Crystal record: Ba10As3P3 (Amm2)

This crystal was built from Ba5As3 (P63/mcm) by replacing 50% of the As by P in an ordered pattern.

Method
The geometry is from r2SCAN (VASP, 520 eV cutoff) under symmetry constraints. Values from PBEsol (GPAW) follow a separate relaxation.

Computing times, on virtual CPUs of a shared Intel Xeon server
Method | k-points | One run
r2SCAN (VASP) | 4×4×4 | not given
r2SCAN (GPAW) | 4×4×4 | 5.3 min on 8 CPUs
PBEsol (GPAW) | 4×4×4 | 2.2 min on 6 CPUs
One run is the wall time to compute the 16-atom cell from scratch, at fixed geometry with those k-points, plus any analysis of its bands, orbitals and charges, which differs between methods.

A machine-learned potential finds that this structure, once disturbed, distorts and gains at least 18 meV per atom. The formation energy's elemental references include orthorhombic P. The density of states is a broadened average over interpolated bands, and can be 20% or more from the value at the Fermi level itself. The k-mesh alone can make changes of about 3% in the density of states, so its trend here is hardly resolved.

Structure
The crystal is orthorhombic (Amm2). Its primitive cell in extended XYZ format, in Å:
16
Lattice="-9.3942 0.0034 0 4.7001 -8.134 0 0 0 7.7259" pbc="T T T"
P -1.014 -8.124 1.931
P -2.854 -4.944 5.794
P -6.528 -4.94 1.931
As 1.022 -8.128 5.794
As -1.835 -3.178 1.931
As -7.55 -3.179 5.794
Ba -0.004 -5.432 0.01
Ba -4.702 -2.72 0.01
Ba -4.702 -2.72 3.853
Ba -0.004 -5.432 3.853
Ba 2.219 -8.096 1.931
Ba -2.256 -8.095 5.794
Ba -1.248 -2.161 5.794
Ba -3.483 -6.032 1.931
Ba -8.121 -2.126 1.931
Ba -5.883 -6.002 5.794

Stability
At 0 K, the machine-learned potential PET-MAD-S 1.6 finds a vibration that is very soft or unstable.

Properties
Method | Formation energy (eV/atom) | Volume per atom (Å³) | Density of states within 0.4 eV of E_F (states/eV per atom)
r2SCAN | −1.189 | 36.89 | 0.34
PBEsol | −0.975 | 35.41 | 0.42

It has no band gap in r2SCAN, and the states at the Fermi level are mainly Ba d and Ba p. The hybrid HSE06 in the program VASP has no result, as it failed a test of convergence.